Relaxed structures: Ba2ZnAl7

One point defect at a time was put into Ba2ZnAl7: Al vacancy (site 1 of 5); Ba vacancy; Al interstitial. The perfect cell has 40 atoms. Its lattice was held, and the atoms relaxed.

A neutral Al vacancy (site 1 of 5) in Ba2ZnAl7 (P-4m2), 40-atom cell, relaxed in r2SCAN:
{"group": "I-4m2", "cell": {"a": 9.073, "c": 22.696}, "sites": [["Al", "2b", 0, 0, 0.5], ["Al", "2c", 0, 0.5, 0.25], ["Al", "2d", 0, 0.5, 0.75], ["Al", "4e", 0, 0, 0.2495], ["Al", "4f", 0, 0.5, 0.5005], ["Al", "8h", 0.2495, 0.2505, 0.25], ["Al", "8i", 0, 0.2467, 0.0581], ["Al", "8i", 0, 0.2487, 0.5638], ["Al", "8i", 0, 0.2489, 0.1821], ["Al", "8i", 0, 0.2495, 0.6835], ["Ba", "8i", 0, 0.2506, 0.8773], ["Ba", "8i", 0, 0.2514, 0.3761], ["Zn", "8g", 0.2488, 0.2488, 0.5]]}

A neutral Al vacancy (site 1 of 5) in Ba2ZnAl7 (P-4m2), 40-atom cell, relaxed in PBEsol:
{"group": "I-4m2", "cell": {"a": 8.963, "c": 22.526}, "sites": [["Al", "2b", 0, 0, 0.5], ["Al", "2c", 0, 0.5, 0.25], ["Al", "2d", 0, 0.5, 0.75], ["Al", "4e", 0, 0, 0.2491], ["Al", "4f", 0, 0.5, 0.0005], ["Al", "8h", 0.2479, 0.2521, 0.25], ["Al", "8i", 0, 0.2356, 0.056], ["Al", "8i", 0, 0.2486, 0.1799], ["Al", "8i", 0, 0.2486, 0.6832], ["Al", "8i", 0, 0.2491, 0.5644], ["Ba", "8i", 0, 0.2521, 0.3763], ["Ba", "8i", 0, 0.2527, 0.8762], ["Zn", "8g", 0.2462, 0.2462, 0.5]]}

A neutral Ba vacancy in Ba2ZnAl7 (P-4m2), 40-atom cell, relaxed in r2SCAN:
39
Lattice="0 9.073 0 -9.073 0 0 4.5365 4.5365 11.3482" pbc="T T T"
Zn -4.536 0.015 0.028
Al -6.845 2.268 0.002
Al -2.228 2.268 0.002
Zn -4.536 4.521 0.028
Al -6.829 6.805 0.033
Al -2.244 6.805 0.033
Al -6.859 4.496 1.458
Al -2.214 4.496 1.458
Al -6.859 9.114 1.458
Al -2.214 9.114 1.458
Ba -4.536 2.268 2.809
Ba -4.536 6.805 2.803
Ba 0 6.805 2.834
Al -6.852 4.491 4.147
Al -2.221 4.491 4.147
Al -6.852 9.119 4.147
Al -2.221 9.119 4.147
Al -4.536 4.535 5.644
Al -6.803 6.805 5.647
Al -2.27 6.805 5.647
Al -4.536 9.075 5.644
Al -2.227 2.268 5.675
Al 2.227 2.268 5.675
Al 0 4.49 5.675
Al 0 9.12 5.675
Al -4.536 6.805 7.156
Al 0 6.805 7.174
Al -4.536 11.341 7.17
Al 0 11.341 7.24
Ba -2.266 4.537 8.538
Ba 2.266 4.537 8.538
Ba -2.266 9.072 8.538
Ba 2.266 9.072 8.538
Al -4.536 6.805 9.86
Al 0 6.805 9.915
Al -4.536 11.341 9.897
Al 0 11.341 9.963
Zn -4.536 4.567 11.325
Zn -4.536 9.042 11.325

A neutral Ba vacancy in Ba2ZnAl7 (P-4m2), 40-atom cell, relaxed in PBEsol:
39
Lattice="0 8.9628 0 -8.9628 0 0 4.4814 4.4814 11.2628" pbc="T T T"
Zn -4.481 0.016 0.031
Zn -4.481 4.465 0.031
Al -6.747 6.722 0.033
Al -2.216 6.722 0.033
Al -6.777 4.441 1.452
Al -2.186 4.441 1.452
Al -6.777 9.003 1.452
Al -2.186 9.003 1.452
Ba -4.481 2.241 2.794
Ba -4.481 6.722 2.788
Ba 0 6.722 2.814
Al -6.771 4.435 4.101
Al -2.192 4.435 4.101
Al -6.771 9.009 4.101
Al -2.192 9.009 4.101
Al 0 4.445 5.643
Al -4.481 4.48 5.599
Al -6.722 6.722 5.603
Al -2.241 6.722 5.603
Al -4.481 8.964 5.599
Al 0 8.999 5.643
Al -2.207 11.204 5.642
Al 2.207 11.204 5.642
Al -4.481 6.722 7.121
Al 0 6.722 7.142
Al -4.481 11.204 7.136
Al 0 11.204 7.208
Ba -2.239 4.482 8.47
Ba 2.239 4.482 8.47
Ba -2.239 8.963 8.47
Ba 2.239 8.963 8.47
Al -4.481 6.722 9.779
Al 0 6.722 9.823
Al -4.481 11.204 9.807
Al 0 11.204 9.88
Zn -4.481 4.5 11.232
Zn -4.481 8.944 11.232
Al -2.268 6.722 11.255
Al 2.268 6.722 11.255

A neutral Al interstitial in Ba2ZnAl7 (P-4m2), 40-atom cell, relaxed in r2SCAN:
41
Lattice="0 9.073 0 -9.073 0 0 4.5365 4.5365 11.3482" pbc="T T T"
Al 0 0.133 0.142
Al 0 3.168 0.086
Zn 0 5.473 0.106
Al -6.899 4.381 1.353
Al -2.174 4.381 1.353
Al -6.743 8.935 1.55
Al -2.33 8.935 1.55
Ba -4.536 2.187 2.83
Ba -4.536 6.642 2.801
Ba 0 6.767 2.977
Ba 0 2.077 3.081
Al -6.84 4.416 4.127
Al -2.233 4.416 4.127
Al -6.764 8.959 4.221
Al -2.309 8.959 4.221
Al -4.536 4.415 5.58
Al 0 4.439 5.681
Al -2.259 6.687 5.655
Al 2.259 6.687 5.655
Al -4.536 8.987 5.721
Al 0 8.959 5.708
Al -6.79 11.23 5.689
Al -2.283 11.23 5.689
Al -4.536 6.65 7.059
Al -4.536 11.298 7.141
Al 0 6.734 7.173
Al 0 11.201 7.19
Ba -2.168 4.445 8.418
Ba 2.168 4.445 8.418
Ba -2.355 8.965 8.639
Ba 2.355 8.965 8.639
Zn -4.536 6.321 9.499
Al -4.536 11.698 9.754
Al 0 6.75 9.867
Al 0 11.238 9.915
Al -2.205 6.516 11.344
Al 2.205 6.516 11.344
Zn 0 8.969 11.343
Al -2.29 11.343 11.345
Al 2.29 11.343 11.345
Zn 0 13.545 11.327

A neutral Al interstitial in Ba2ZnAl7 (P-4m2), 40-atom cell, relaxed in PBEsol:
41
Lattice="0 8.9628 0 -8.9628 0 0 4.4814 4.4814 11.2628" pbc="T T T"
Al 0 3.172 0.042
Zn -4.481 4.362 0.005
Zn 0 5.474 0.162
Al 0 9.005 0.193
Al -6.803 4.35 1.342
Al -2.16 4.35 1.342
Al -6.633 8.844 1.566
Al -2.33 8.844 1.566
Ba -4.481 2.171 2.816
Ba -4.481 6.566 2.787
Ba 0 2.061 3.02
Ba 0 6.699 2.987
Al -6.759 4.371 4.069
Al -2.204 4.371 4.069
Al -6.675 8.859 4.186
Al -2.288 8.859 4.186
Al -4.481 4.371 5.533
Al 0 4.368 5.634
Al -6.716 6.604 5.619
Al -2.247 6.604 5.619
Al -2.24 11.106 5.638
Al 2.24 11.106 5.638
Al -4.481 8.854 5.693
Al 0 8.862 5.653
Al -4.481 6.555 7.058
Al 0 6.651 7.12
Al -4.481 11.152 7.076
Al 0 11.055 7.157
Ba -2.132 4.381 8.344
Ba 2.132 4.381 8.344
Ba -2.332 8.852 8.571
Ba 2.332 8.852 8.571
Zn -4.481 6.146 9.471
Al -4.481 11.546 9.635
Al 0 6.661 9.767
Al 0 11.073 9.826
Al -2.171 6.439 11.242
Al 2.171 6.439 11.242
Al -2.251 11.238 11.249
Al 2.251 11.238 11.249
Zn 0 13.364 11.234
